Computed properties of CoPtMn2 (I-4m2)

This crystal was built from CoPtNi2 (I-4m2) by replacing Ni by Mn.

How was it computed?
We optimised the atoms and lattice with plane-wave r2SCAN in our DFT code, keeping the symmetry. We then ran the hybrid HSE12 (our DFT code) on the result. For comparison we relaxed it with the machine-learned potential PET-OMat-S.

Computing times, on virtual CPUs of a shared AMD EPYC server
Method | k-points | One run
r2SCAN (our DFT code) | 15×15×15 | 4.9 min on 1 CPU
r2SCAN (VASP) | 15×15×15 | not given
r2SCAN (our DFT code, second run) | 15×15×15 | 4.8 min on 2 CPUs
HSE06 (our DFT code) | 12×12×12 | 71 s on 16 CPUs
HSE12 (our DFT code) | 12×12×12 | 74 s on 16 CPUs
PET-OMat-S | n/a | under 1 s on 1 CPU
PBEsol+DMFT (w2dynamics) | 16×16×16 | not given
One run is the wall time to compute the 4-atom cell from scratch, at fixed geometry with those k-points, plus any analysis of its bands, orbitals and charges, which differs between methods. DMFT's k-points and times are for primitive cells, which can have fewer atoms, and one run covers its bands and all the iterations of its loop.

r2SCAN tends to overstate a metal's moments. The formation energy's elemental references include antiferromagnetic fcc Mn. The Fermi velocity is from interpolated bands, which at times puts it 10 to 20% too low. HSE12 tends to make a metal's bands too wide and its moments too large, so a GGA is often nearer to measurement. HSE12 is a refit of the screened hybrid HSE06, with more exact exchange. The density of states is a broadened average over interpolated bands, and can be 20% or more from the value at the Fermi level itself. The spins were started parallel, and another order may lie lower. A review of the runs doubts the density of states from HSE06 (our DFT code) and HSE12 (our DFT code), as the run may have ended in a false, metastable or unconverged electronic or spin state.

Where are the atoms?
Tetragonal, I-4m2 (No. 119), with a = 3.741 Å, c = 8.077 Å
Co 2a (0, 0, 0)
Mn 2b (0, 0, 1/2), 2d (1/2, 0, 1/4)
Pt 2c (0, 1/2, 1/4)

What is known of its stability?
At 0 K, PET-OMat-S finds no imaginary vibration in a supercell of 32 atoms.

What does the calculation predict?
Property | Method and value
Formation energy (eV/atom) | r2SCAN gives −0.261, PET-OMat-S gives −0.102
Spin moment per atom (μB) | r2SCAN gives 2.52, HSE12 gives 2.74
Volume per atom (Å³) | r2SCAN gives 14.13, PET-OMat-S gives 12.91
Bulk modulus (GPa) | PET-OMat-S gives 154
Density of states at E_F (states/eV per atom) | r2SCAN gives 0.61, HSE12 gives 0.48
Mean Fermi velocity (10⁵ m/s) | r2SCAN gives 3.8

It has no band gap in r2SCAN, and the states at the Fermi level are mainly Mn d and Co d. It has none in HSE06 or HSE12 either. Dynamical mean-field theory (PBEsol+DMFT in w2dynamics; U = 7.3 eV and J = 0.88 eV on Co d; U = 6 eV and J = 0.76 eV on Mn d) describes the paramagnet at 600 K. Such results depend on U and J. The paramagnet is a bad metal, in which d electrons of Mn scatter too strongly to form quasiparticles, so it has no mass enhancement. It has unscreened d moments of up to 3.7 μB.